Relaxed structures: Mo2N

In Mo2N, every Mo atom was replaced by Ru, Ta or W. Each began in the structure of Mo2N, and the atoms and the lattice relaxed within its symmetry.

Ru2N (R-3m), relaxed in LDA (VASP):
{"group": "R-3m", "cell": {"a": 2.707, "c": 15.073}, "sites": [["N", "3a", 0, 0, 0], ["Ru", "6c", 0, 0, 0.24]]}

Ta2N (R-3m), relaxed in LDA (VASP):
{"group": "R-3m", "cell": {"a": 2.98, "c": 15.18}, "sites": [["N", "3a", 0, 0, 0], ["Ta", "6c", 0, 0, 0.247]]}

W2N (R-3m), relaxed in LDA (VASP):
{"group": "R-3m", "cell": {"a": 2.866, "c": 14.944}, "sites": [["N", "3a", 0, 0, 0], ["W", "6c", 0, 0, 0.242]]}

Ru2N (R-3m), held on the lattice of Mo2N, relaxed in LDA (VASP):
{"group": "R-3m", "cell": {"a": 2.863, "c": 14.716}, "sites": [["N", "3a", 0, 0, 0], ["Ru", "6c", 0, 0, 0.242]]}
